Relaxed structures: InGa5As4Sb2

In InGa5As4Sb2, one Ga atom in 15 (site 5 of 5) was replaced by Si, Zn or Ge. All runs used one cell of 36 atoms, in which the atoms and the lattice relaxed.

InGa5As4Sb2 (P3m1), relaxed in r2SCAN+rVV10 (our DFT code):
{"group": "P3m1", "cell": {"a": 4.156, "c": 20.395}, "sites": [["As", "1a", 0, 0, 0.1134], ["As", "1a", 0, 0, 0.6233], ["As", "1c", "2/3", "1/3", 0.4661], ["As", "1c", "2/3", "1/3", 0.9569], ["Ga", "1a", 0, 0, 0.5031], ["Ga", "1a", 0, 0, 0.9936], ["Ga", "1b", "1/3", "2/3", 0.6603], ["Ga", "1c", "2/3", "1/3", 0.3464], ["Ga", "1c", "2/3", "1/3", 0.8372], ["In", "1b", "1/3", "2/3", 0.1611], ["Sb", "1b", "1/3", "2/3", 0.2988], ["Sb", "1b", "1/3", "2/3", 0.7898]]}

InGa5As4Sb2 (P3m1), relaxed in HSE06 (our DFT code):
{"group": "P3m1", "cell": {"a": 4.176, "c": 20.465}, "sites": [["As", "1a", 0, 0, 0.3767], ["As", "1a", 0, 0, 0.8858], ["As", "1c", "2/3", "1/3", 0.0431], ["As", "1c", "2/3", "1/3", 0.5346], ["Ga", "1a", 0, 0, 0.0057], ["Ga", "1a", 0, 0, 0.4973], ["Ga", "1b", "1/3", "2/3", 0.3389], ["Ga", "1c", "2/3", "1/3", 0.1634], ["Ga", "1c", "2/3", "1/3", 0.6548], ["In", "1b", "1/3", "2/3", 0.8388], ["Sb", "1b", "1/3", "2/3", 0.2097], ["Sb", "1b", "1/3", "2/3", 0.7013]]}

Si substituting for Ga (site 5 of 5) in InGa5As4Sb2 (P3m1), 1 in 15, relaxed in r2SCAN (our DFT code):
{"group": "P31m", "cell": {"a": 7.246, "c": 20.418}, "sites": [["As", "1a", 0, 0, 0.045], ["As", "1a", 0, 0, 0.5334], ["As", "2b", "1/3", "2/3", 0.0416], ["As", "2b", "1/3", "2/3", 0.5338], ["As", "3c", 0, 0.6648, 0.3763], ["As", "3c", 0, 0.6685, 0.887], ["Ga", "1a", 0, 0, 0.6538], ["Ga", "2b", "1/3", "2/3", 0.1605], ["Ga", "2b", "1/3", "2/3", 0.6539], ["Ga", "3c", 0, 0.3301, 0.3413], ["Ga", "3c", 0, 0.6644, 0.0067], ["Ga", "3c", 0, 0.6661, 0.4978], ["In", "3c", 0, 0.3347, 0.8392], ["Sb", "3c", 0, 0.3293, 0.2094], ["Sb", "3c", 0, 0.3335, 0.701], ["Si", "1a", 0, 0, 0.1622]]}

Si substituting for Ga (site 5 of 5) in InGa5As4Sb2 (P3m1), 1 in 15, relaxed in PBEsol (our DFT code):
{"group": "P31m", "cell": {"a": 7.228, "c": 20.362}, "sites": [["As", "1a", 0, 0, 0.0449], ["As", "1a", 0, 0, 0.5333], ["As", "2b", "1/3", "2/3", 0.0414], ["As", "2b", "1/3", "2/3", 0.5337], ["As", "3c", 0, 0.6646, 0.3763], ["As", "3c", 0, 0.6687, 0.8867], ["Ga", "1a", 0, 0, 0.6539], ["Ga", "2b", "1/3", "2/3", 0.1605], ["Ga", "2b", "1/3", "2/3", 0.6539], ["Ga", "3c", 0, 0.33, 0.3415], ["Ga", "3c", 0, 0.6647, 0.0066], ["Ga", "3c", 0, 0.6661, 0.498], ["In", "3c", 0, 0.3349, 0.8389], ["Sb", "3c", 0, 0.3296, 0.2098], ["Sb", "3c", 0, 0.3335, 0.7011], ["Si", "1a", 0, 0, 0.1625]]}

Si substituting for Ga (site 5 of 5) in InGa5As4Sb2 (P3m1), 1 in 15, relaxed in r2SCAN+rVV10 (our DFT code):
{"group": "P31m", "cell": {"a": 7.214, "c": 20.332}, "sites": [["As", "1a", 0, 0, 0.0448], ["As", "1a", 0, 0, 0.5333], ["As", "2b", "1/3", "2/3", 0.0415], ["As", "2b", "1/3", "2/3", 0.5336], ["As", "3c", 0, 0.6648, 0.3762], ["As", "3c", 0, 0.6686, 0.8871], ["Ga", "1a", 0, 0, 0.6537], ["Ga", "2b", "1/3", "2/3", 0.1605], ["Ga", "2b", "1/3", "2/3", 0.6538], ["Ga", "3c", 0, 0.3301, 0.3415], ["Ga", "3c", 0, 0.6645, 0.0068], ["Ga", "3c", 0, 0.6661, 0.4977], ["In", "3c", 0, 0.3348, 0.8391], ["Sb", "3c", 0, 0.3295, 0.2097], ["Sb", "3c", 0, 0.3335, 0.701], ["Si", "1a", 0, 0, 0.1622]]}

Si substituting for Ga (site 5 of 5) in InGa5As4Sb2 (P3m1), 1 in 15, relaxed in SCAN+rVV10 (VASP):
{"group": "P31m", "cell": {"a": 7.213, "c": 20.338}, "sites": [["As", "1a", 0, 0, 0.0455], ["As", "1a", 0, 0, 0.5334], ["As", "2b", "1/3", "2/3", 0.0416], ["As", "2b", "1/3", "2/3", 0.5336], ["As", "3c", 0, 0.6651, 0.3763], ["As", "3c", 0, 0.6688, 0.8867], ["Ga", "1a", 0, 0, 0.6539], ["Ga", "2b", "1/3", "2/3", 0.1606], ["Ga", "2b", "1/3", "2/3", 0.6537], ["Ga", "3c", 0, 0.3309, 0.3415], ["Ga", "3c", 0, 0.665, 0.0066], ["Ga", "3c", 0, 0.666, 0.4976], ["In", "3c", 0, 0.3349, 0.8387], ["Sb", "3c", 0, 0.3303, 0.2099], ["Sb", "3c", 0, 0.3337, 0.7011], ["Si", "1a", 0, 0, 0.1628]]}

Si substituting for Ga (site 5 of 5) in InGa5As4Sb2 (P3m1), 1 in 15, relaxed in HSE06 (our DFT code):
{"group": "P31m", "cell": {"a": 7.252, "c": 20.523}, "sites": [["As", "1a", 0, 0, 0.0445], ["As", "1a", 0, 0, 0.534], ["As", "2b", "1/3", "2/3", 0.0416], ["As", "2b", "1/3", "2/3", 0.5342], ["As", "3c", 0, 0.6658, 0.3768], ["As", "3c", 0, 0.6684, 0.886], ["Ga", "1a", 0, 0, 0.6541], ["Ga", "2b", "1/3", "2/3", 0.1605], ["Ga", "2b", "1/3", "2/3", 0.6541], ["Ga", "3c", 0, 0.3303, 0.342], ["Ga", "3c", 0, 0.6646, 0.0056], ["Ga", "3c", 0, 0.6665, 0.498], ["In", "3c", 0, 0.3346, 0.8385], ["Sb", "3c", 0, 0.3278, 0.2101], ["Sb", "3c", 0, 0.3334, 0.7012], ["Si", "1a", 0, 0, 0.1616]]}

Zn substituting for Ga (site 5 of 5) in InGa5As4Sb2 (P3m1), 1 in 15, relaxed in r2SCAN (our DFT code):
{"group": "P31m", "cell": {"a": 7.198, "c": 20.542}, "sites": [["As", "1a", 0, 0, 0.0425], ["As", "1a", 0, 0, 0.5342], ["As", "2b", "1/3", "2/3", 0.0437], ["As", "2b", "1/3", "2/3", 0.5342], ["As", "3c", 0, 0.6654, 0.8866], ["As", "3c", 0, 0.6674, 0.3773], ["Ga", "1a", 0, 0, 0.6531], ["Ga", "2b", "1/3", "2/3", 0.1633], ["Ga", "2b", "1/3", "2/3", 0.6533], ["Ga", "3c", 0, 0.3348, 0.3393], ["Ga", "3c", 0, 0.6667, 0.4967], ["Ga", "3c", 0, 0.6689, 0.0062], ["In", "3c", 0, 0.3323, 0.8391], ["Sb", "3c", 0, 0.3273, 0.2108], ["Sb", "3c", 0, 0.3331, 0.7015], ["Zn", "1a", 0, 0, 0.1592]]}

Zn substituting for Ga (site 5 of 5) in InGa5As4Sb2 (P3m1), 1 in 15, relaxed in PBEsol (our DFT code):
{"group": "P31m", "cell": {"a": 7.18, "c": 20.505}, "sites": [["As", "1a", 0, 0, 0.0424], ["As", "1a", 0, 0, 0.5339], ["As", "2b", "1/3", "2/3", 0.0437], ["As", "2b", "1/3", "2/3", 0.534], ["As", "3c", 0, 0.6653, 0.8866], ["As", "3c", 0, 0.6674, 0.3771], ["Ga", "1a", 0, 0, 0.6528], ["Ga", "2b", "1/3", "2/3", 0.1633], ["Ga", "2b", "1/3", "2/3", 0.6531], ["Ga", "3c", 0, 0.3348, 0.3394], ["Ga", "3c", 0, 0.6667, 0.4967], ["Ga", "3c", 0, 0.6686, 0.0065], ["In", "3c", 0, 0.3322, 0.839], ["Sb", "3c", 0, 0.3261, 0.2108], ["Sb", "3c", 0, 0.333, 0.7018], ["Zn", "1a", 0, 0, 0.1589]]}

Zn substituting for Ga (site 5 of 5) in InGa5As4Sb2 (P3m1), 1 in 15, relaxed in r2SCAN+rVV10 (our DFT code):
{"group": "P31m", "cell": {"a": 7.166, "c": 20.465}, "sites": [["As", "1a", 0, 0, 0.0424], ["As", "1a", 0, 0, 0.5341], ["As", "2b", "1/3", "2/3", 0.0437], ["As", "2b", "1/3", "2/3", 0.5341], ["As", "3c", 0, 0.6653, 0.8867], ["As", "3c", 0, 0.6674, 0.3772], ["Ga", "1a", 0, 0, 0.653], ["Ga", "2b", "1/3", "2/3", 0.1633], ["Ga", "2b", "1/3", "2/3", 0.6532], ["Ga", "3c", 0, 0.3348, 0.3393], ["Ga", "3c", 0, 0.6667, 0.4967], ["Ga", "3c", 0, 0.6688, 0.0063], ["In", "3c", 0, 0.3322, 0.8389], ["Sb", "3c", 0, 0.327, 0.2109], ["Sb", "3c", 0, 0.3331, 0.7016], ["Zn", "1a", 0, 0, 0.1591]]}

Zn substituting for Ga (site 5 of 5) in InGa5As4Sb2 (P3m1), 1 in 15, relaxed in HSE06 (our DFT code):
{"group": "P31m", "cell": {"a": 7.204, "c": 20.609}, "sites": [["As", "1a", 0, 0, 0.0415], ["As", "1a", 0, 0, 0.5348], ["As", "2b", "1/3", "2/3", 0.0432], ["As", "2b", "1/3", "2/3", 0.5348], ["As", "3c", 0, 0.6653, 0.8857], ["As", "3c", 0, 0.6675, 0.3777], ["Ga", "1a", 0, 0, 0.6539], ["Ga", "2b", "1/3", "2/3", 0.1628], ["Ga", "2b", "1/3", "2/3", 0.654], ["Ga", "3c", 0, 0.3349, 0.3396], ["Ga", "3c", 0, 0.6668, 0.4973], ["Ga", "3c", 0, 0.6688, 0.0053], ["In", "3c", 0, 0.3323, 0.8386], ["Sb", "3c", 0, 0.328, 0.2112], ["Sb", "3c", 0, 0.3331, 0.7018], ["Zn", "1a", 0, 0, 0.1585]]}

Ge substituting for Ga (site 5 of 5) in InGa5As4Sb2 (P3m1), 1 in 15, relaxed in r2SCAN (our DFT code):
{"group": "P31m", "cell": {"a": 7.248, "c": 20.517}, "sites": [["As", "1a", 0, 0, 0.0407], ["As", "1a", 0, 0, 0.5344], ["As", "2b", "1/3", "2/3", 0.0417], ["As", "2b", "1/3", "2/3", 0.5342], ["As", "3c", 0, 0.6662, 0.3774], ["As", "3c", 0, 0.6671, 0.8859], ["Ga", "1a", 0, 0, 0.654], ["Ga", "2b", "1/3", "2/3", 0.1607], ["Ga", "2b", "1/3", "2/3", 0.6538], ["Ga", "3c", 0, 0.3316, 0.3423], ["Ga", "3c", 0, 0.6645, 0.005], ["Ga", "3c", 0, 0.6668, 0.4983], ["Ge", "1a", 0, 0, 0.1621], ["In", "3c", 0, 0.3338, 0.8383], ["Sb", "3c", 0, 0.3335, 0.7007], ["Sb", "3c", 0, 0.3363, 0.2114]]}

Ge substituting for Ga (site 5 of 5) in InGa5As4Sb2 (P3m1), 1 in 15, relaxed in PBEsol (our DFT code):
{"group": "P31m", "cell": {"a": 7.229, "c": 20.46}, "sites": [["As", "1a", 0, 0, 0.0408], ["As", "1a", 0, 0, 0.5343], ["As", "2b", "1/3", "2/3", 0.0414], ["As", "2b", "1/3", "2/3", 0.5342], ["As", "3c", 0, 0.6659, 0.3774], ["As", "3c", 0, 0.6673, 0.8857], ["Ga", "1a", 0, 0, 0.654], ["Ga", "2b", "1/3", "2/3", 0.1606], ["Ga", "2b", "1/3", "2/3", 0.6539], ["Ga", "3c", 0, 0.3314, 0.3423], ["Ga", "3c", 0, 0.6646, 0.005], ["Ga", "3c", 0, 0.6667, 0.4984], ["Ge", "1a", 0, 0, 0.1623], ["In", "3c", 0, 0.3339, 0.8381], ["Sb", "3c", 0, 0.3335, 0.7009], ["Sb", "3c", 0, 0.3367, 0.2116]]}

Ge substituting for Ga (site 5 of 5) in InGa5As4Sb2 (P3m1), 1 in 15, relaxed in r2SCAN+rVV10 (our DFT code):
{"group": "P31m", "cell": {"a": 7.217, "c": 20.431}, "sites": [["As", "1a", 0, 0, 0.0406], ["As", "1a", 0, 0, 0.5342], ["As", "2b", "1/3", "2/3", 0.0417], ["As", "2b", "1/3", "2/3", 0.5341], ["As", "3c", 0, 0.6661, 0.3774], ["As", "3c", 0, 0.6671, 0.886], ["Ga", "1a", 0, 0, 0.6538], ["Ga", "2b", "1/3", "2/3", 0.1607], ["Ga", "2b", "1/3", "2/3", 0.6537], ["Ga", "3c", 0, 0.3315, 0.3423], ["Ga", "3c", 0, 0.6645, 0.0051], ["Ga", "3c", 0, 0.6668, 0.4983], ["Ge", "1a", 0, 0, 0.1621], ["In", "3c", 0, 0.3338, 0.8382], ["Sb", "3c", 0, 0.3335, 0.7007], ["Sb", "3c", 0, 0.3363, 0.2116]]}

Ge substituting for Ga (site 5 of 5) in InGa5As4Sb2 (P3m1), 1 in 15, relaxed in SCAN+rVV10 (VASP):
{"group": "P31m", "cell": {"a": 7.214, "c": 20.439}, "sites": [["As", "1a", 0, 0, 0.0409], ["As", "1a", 0, 0, 0.5343], ["As", "2b", "1/3", "2/3", 0.0418], ["As", "2b", "1/3", "2/3", 0.5342], ["As", "3c", 0, 0.6661, 0.3772], ["As", "3c", 0, 0.6669, 0.8859], ["Ga", "1a", 0, 0, 0.6539], ["Ga", "2b", "1/3", "2/3", 0.1608], ["Ga", "2b", "1/3", "2/3", 0.6537], ["Ga", "3c", 0, 0.3317, 0.3419], ["Ga", "3c", 0, 0.6641, 0.0053], ["Ga", "3c", 0, 0.6667, 0.4981], ["Ge", "1a", 0, 0, 0.1622], ["In", "3c", 0, 0.3334, 0.8382], ["Sb", "3c", 0, 0.3335, 0.701], ["Sb", "3c", 0, 0.3366, 0.2116]]}

Ge substituting for Ga (site 5 of 5) in InGa5As4Sb2 (P3m1), 1 in 15, relaxed in HSE06 (our DFT code):
{"group": "P31m", "cell": {"a": 7.261, "c": 20.547}, "sites": [["As", "1a", 0, 0, 0.0409], ["As", "1a", 0, 0, 0.5345], ["As", "2b", "1/3", "2/3", 0.0416], ["As", "2b", "1/3", "2/3", 0.5344], ["As", "3c", 0, 0.6668, 0.3772], ["As", "3c", 0, 0.6673, 0.8853], ["Ga", "1a", 0, 0, 0.6543], ["Ga", "2b", "1/3", "2/3", 0.1608], ["Ga", "2b", "1/3", "2/3", 0.6542], ["Ga", "3c", 0, 0.3318, 0.3425], ["Ga", "3c", 0, 0.6647, 0.005], ["Ga", "3c", 0, 0.6669, 0.4981], ["Ge", "1a", 0, 0, 0.1621], ["In", "3c", 0, 0.3339, 0.8382], ["Sb", "3c", 0, 0.3333, 0.701], ["Sb", "3c", 0, 0.335, 0.2114]]}
